Relaxed structures: SnSi2O6

In SnSi2O6, every Si atom was replaced by Ti or Ge. Each began in the structure of SnSi2O6, and the atoms and the lattice relaxed within its symmetry.

SnSi2O6 (Ima2), relaxed in HSE06:
{"group": "Ima2", "cell": {"a": 9.377, "b": 5.235, "c": 11.485}, "sites": [["O", "4b", 0.25, 0.0896, 0.9648], ["O", "4b", 0.25, 0.5378, 0.061], ["O", "8c", 0.0835, 0.7017, 0.8242], ["O", "8c", 0.1092, 0.1596, 0.1623], ["Si", "4a", 0, 0, 0.2431], ["Si", "4b", 0.25, 0.2343, 0.0892], ["Sn", "4b", 0.25, 0.7365, 0.9188]]}

SnSi2O6 (Ima2), relaxed in HISS:
{"group": "Ima2", "cell": {"a": 9.335, "b": 5.243, "c": 11.457}, "sites": [["O", "4b", 0.25, 0.0849, 0.9665], ["O", "4b", 0.25, 0.5338, 0.0587], ["O", "8c", 0.085, 0.6971, 0.8242], ["O", "8c", 0.1092, 0.1594, 0.1625], ["Si", "4a", 0, 0, 0.243], ["Si", "4b", 0.25, 0.2337, 0.0893], ["Sn", "4b", 0.25, 0.7366, 0.9191]]}

Ti2SnO6 (Ima2), relaxed in PBEsol (doubtful: two programs disagree under PBEsol):
{"group": "Ima2", "cell": {"a": 10.23, "b": 5.568, "c": 12.322}, "sites": [["O", "4b", 0.25, 0.0982, 0.959], ["O", "4b", 0.25, 0.5773, 0.0517], ["O", "8c", 0.0956, 0.6967, 0.8317], ["O", "8c", 0.1065, 0.1792, 0.1626], ["Sn", "4b", 0.25, 0.7384, 0.4174], ["Ti", "4a", 0, 0, 0.2474], ["Ti", "4b", 0.25, 0.2396, 0.5857]]}

SnGe2O6 (Ima2), relaxed in PBEsol:
{"group": "Ima2", "cell": {"a": 10.166, "b": 4.111, "c": 12.569}, "sites": [["Ge", "4a", 0, 0, 0.2436], ["Ge", "4b", 0.25, 0.1538, 0.0973], ["O", "4b", 0.25, 0.2084, 0.9531], ["O", "4b", 0.25, 0.7156, 0.0705], ["O", "8c", 0.0941, 0.7452, 0.3245], ["O", "8c", 0.1024, 0.2425, 0.1626], ["Sn", "4b", 0.25, 0.6986, 0.9114]]}

SnGe2O6 (Ima2), relaxed in HSE06:
{"group": "Ima2", "cell": {"a": 10.13, "b": 4.15, "c": 12.545}, "sites": [["Ge", "4a", 0, 0, 0.2435], ["Ge", "4b", 0.25, 0.1477, 0.0962], ["O", "4b", 0.25, 0.2115, 0.9536], ["O", "4b", 0.25, 0.7208, 0.0694], ["O", "8c", 0.0952, 0.7442, 0.825], ["O", "8c", 0.1038, 0.2327, 0.1626], ["Sn", "4b", 0.25, 0.698, 0.9122]]}

SnGe2O6 (Ima2), relaxed in HISS:
{"group": "Ima2", "cell": {"a": 10.111, "b": 4.062, "c": 12.535}, "sites": [["Ge", "4a", 0, 0, 0.2434], ["Ge", "4b", 0.25, 0.16, 0.0966], ["O", "4b", 0.25, 0.2156, 0.9541], ["O", "4b", 0.25, 0.7232, 0.0691], ["O", "8c", 0.0963, 0.7421, 0.8248], ["O", "8c", 0.1037, 0.2332, 0.1627], ["Sn", "4b", 0.25, 0.7069, 0.912]]}

SnGe2O6 (Ima2), held on the lattice of SnSi2O6, relaxed in r2SCAN:
{"group": "Ima2", "cell": {"a": 9.378, "b": 4.991, "c": 11.356}, "sites": [["Ge", "4a", 0, 0, 0.2465], ["Ge", "4b", 0.25, 0.1843, 0.5879], ["O", "4b", 0.25, 0.2045, 0.9408], ["O", "4b", 0.25, 0.6645, 0.0788], ["O", "8c", 0.0804, 0.7367, 0.8343], ["O", "8c", 0.0964, 0.2062, 0.1538], ["Sn", "4b", 0.25, 0.6843, 0.4197]]}

SnGe2O6 (Ima2), held on the lattice of SnSi2O6, relaxed in PBEsol:
{"group": "Ima2", "cell": {"a": 9.418, "b": 5.053, "c": 11.42}, "sites": [["Ge", "4a", 0, 0, 0.2471], ["Ge", "4b", 0.25, 0.1937, 0.5873], ["O", "4b", 0.25, 0.192, 0.941], ["O", "4b", 0.25, 0.6533, 0.0779], ["O", "8c", 0.0792, 0.7383, 0.8343], ["O", "8c", 0.0952, 0.2061, 0.1541], ["Sn", "4b", 0.25, 0.6937, 0.42]]}

SnGe2O6 (Ima2), held on the lattice of SnSi2O6, relaxed in HSE06:
{"group": "Ima2", "cell": {"a": 9.377, "b": 5.235, "c": 11.483}, "sites": [["Ge", "4a", 0, 0, 0.7468], ["Ge", "4b", 0.25, 0.709, 0.5858], ["O", "4b", 0.25, 0.1217, 0.0712], ["O", "4b", 0.25, 0.6606, 0.9455], ["O", "8c", 0.083, 0.2217, 0.8337], ["O", "8c", 0.0979, 0.6953, 0.156], ["Sn", "4b", 0.25, 0.2056, 0.4213]]}
